Computed properties of Ta4NbZrN6 (Cm)

This crystal was built from Ta4NbMoN6 (Cm; itself made from TaN by substitution) by replacing Mo by Zr.

Structure relaxed by r2SCAN in the program VASP. Relaxed separately: the machine-learned potential MACE-MPA-0.

Computing times, on virtual CPUs of a shared Intel Xeon server
Method | k-points | One run
r2SCAN (VASP) | 7×7×7 | 2.5 min on 8 CPUs
rSCAN (VASP) | 7×7×7 | 9.9 min on 2 CPUs
MACE-MPA-0 | n/a | under 1 s on 1 CPU
One run is the wall time to compute the 12-atom cell from scratch, at fixed geometry with those k-points, plus any analysis of its bands, orbitals and charges, which differs between methods.

The density of states is a broadened average over interpolated bands, and can be 20% or more from the value at the Fermi level itself.

Property | r2SCAN | MACE-MPA-0
Formation energy (eV/atom) | −1.469 | −1.094
Volume per atom (Å³) | 11.71 | 11.65
Bulk modulus (GPa) | n/a | 277
Density of states within 0.4 eV of E_F (states/eV per atom) | 0.14 | n/a

It has no band gap in r2SCAN.

At 0 K, MACE-MPA-0 finds no imaginary vibration in a supercell of 24 atoms.

Monoclinic, Cm (No. 8), with a = 10.501 Å, b = 5.885 Å, c = 5.250 Å, β = 120.0°
N 4b (0.4428, 0.258, 0.890), 4b (0.2522, 0.245, 0.114), 4b (0.0551, 0.242, 0.496)
Nb 2a (0.4170, 0, 0.168)
Zr 2a (0.5824, 0, 0.832)
Ta 4b (1/4, 0.251, 0.500), 2a (0.9162, 0, 0.166), 2a (0.0841, 0, 0.834)